Crystal record: HgSnSTe (Amm2)

HgSnSTe was derived from PbSnSTe (Amm2; itself made from PbS by substitution) by replacing Pb by Hg.

Structure relaxed by rev-vdW-DF2 in the program VASP.

Computing times, on virtual CPUs of a shared server
Method | k-points | One run
rev-vdW-DF2 (VASP) | 8×8×8 | 2.3 min on 2 CPUs
MS2 (VASP) | 8×8×8 | 5.2 min on 1 CPU
HSE06 (VASP) | 4×5×5 | 7.9 min on 6 CPUs
One run is the wall time to compute the 4-atom cell from scratch, at fixed geometry with those k-points, plus any analysis of its bands, orbitals and charges, which differs between methods.

A machine-learned potential finds that this structure, once disturbed, distorts and gains at least 51 meV per atom. The density of states is a broadened average over interpolated bands, and can be 20% or more from the value at the Fermi level itself. The formation energy's elemental references include the S8 molecule. The Fermi velocity is from interpolated bands, which at times puts it 10 to 20% too low.

The crystal is orthorhombic (Amm2). Its primitive cell in extended XYZ format, in Å:
4
Lattice="4.1758 0 0 0 2.0217 6.2936 0 -2.0217 6.2936" pbc="T T T"
S 0 0 7.97
Sn 2.088 0 1.672
Te 2.088 0 4.863
Hg 0 0 10.669

Method | Formation energy (eV/atom) | Volume per atom (Å³) | Density of states at E_F (states/eV per atom) | Mean Fermi velocity (10⁵ m/s)
rev-vdW-DF2 | −0.210 | 26.57 | 0.29 | 7.1

It has no band gap in rev-vdW-DF2. Local-orbital LDA in the program SIESTA disagrees on the formation energy, giving −0.357 eV/atom.